Relaxed structures: WMo3Te8

A uniaxial stress strained WMo3Te8 along [100]. Positive strain is tensile. Indices refer to the conventional cell of the ordered crystal (Pmm2). On the hexagonal axes of the simpler crystal in which Mo and W aren't told apart, [100] is of the type <11-20>. The atoms and the rest of the lattice relaxed, so that the only stress is the imposed one.

WMo3Te8 (Pmm2), -1% uniaxial strain along [100], relaxed in rev-vdW-DF2 (VASP):
{"group": "Pmm2", "cell": {"a": 3.499, "b": 14.101, "c": 6.137}, "sites": [["Mo", "1a", 0, 0, 0.8333], ["Mo", "1c", 0.5, 0, 0.3332], ["Mo", "1d", 0.5, 0.5, 0.6676], ["Te", "2g", 0, 0.1291, 0.1655], ["Te", "2g", 0, 0.3705, 0.8339], ["Te", "2h", 0.5, 0.1291, 0.6656], ["Te", "2h", 0.5, 0.3707, 0.335], ["W", "1b", 0, 0.5, 0.1658]]}

WMo3Te8 (Pmm2), -0.5% uniaxial strain along [100], relaxed in rev-vdW-DF2 (VASP):
{"group": "Pmm2", "cell": {"a": 3.517, "b": 14.085, "c": 6.13}, "sites": [["Mo", "1a", 0, 0, 0.8333], ["Mo", "1c", 0.5, 0, 0.3333], ["Mo", "1d", 0.5, 0.5, 0.6675], ["Te", "2g", 0, 0.1291, 0.1661], ["Te", "2g", 0, 0.3706, 0.8334], ["Te", "2h", 0.5, 0.129, 0.6661], ["Te", "2h", 0.5, 0.3708, 0.3345], ["W", "1b", 0, 0.5, 0.1659]]}

WMo3Te8 (Pmm2), +0.5% uniaxial strain along [100], relaxed in rev-vdW-DF2 (VASP):
{"group": "Pmm2", "cell": {"a": 3.552, "b": 14.059, "c": 6.117}, "sites": [["Mo", "1a", 0, 0, 0.8333], ["Mo", "1c", 0.5, 0, 0.3332], ["Mo", "1d", 0.5, 0.5, 0.6675], ["Te", "2g", 0, 0.1289, 0.167], ["Te", "2g", 0, 0.3707, 0.8324], ["Te", "2h", 0.5, 0.1289, 0.6671], ["Te", "2h", 0.5, 0.3709, 0.3335], ["W", "1b", 0, 0.5, 0.166]]}

WMo3Te8 (Pmm2), +1% uniaxial strain along [100], relaxed in rev-vdW-DF2 (VASP):
{"group": "Pmm2", "cell": {"a": 3.57, "b": 14.044, "c": 6.11}, "sites": [["Mo", "1a", 0, 0, 0.8332], ["Mo", "1c", 0.5, 0, 0.3332], ["Mo", "1d", 0.5, 0.5, 0.6675], ["Te", "2g", 0, 0.1289, 0.1675], ["Te", "2g", 0, 0.3708, 0.832], ["Te", "2h", 0.5, 0.1289, 0.6675], ["Te", "2h", 0.5, 0.3709, 0.3331], ["W", "1b", 0, 0.5, 0.166]]}

WMo3Te8 (Pmm2), +1% uniaxial strain along [100], other dimensions held, relaxed in rev-vdW-DF2 (VASP):
{"group": "Pmm2", "cell": {"a": 3.57, "b": 14.073, "c": 6.124}, "sites": [["Mo", "1a", 0, 0, 0.8332], ["Mo", "1c", 0.5, 0, 0.3332], ["Mo", "1d", 0.5, 0.5, 0.6675], ["Te", "2g", 0, 0.1286, 0.1673], ["Te", "2g", 0, 0.3711, 0.8322], ["Te", "2h", 0.5, 0.1285, 0.6673], ["Te", "2h", 0.5, 0.3713, 0.3332], ["W", "1b", 0, 0.5, 0.166]]}
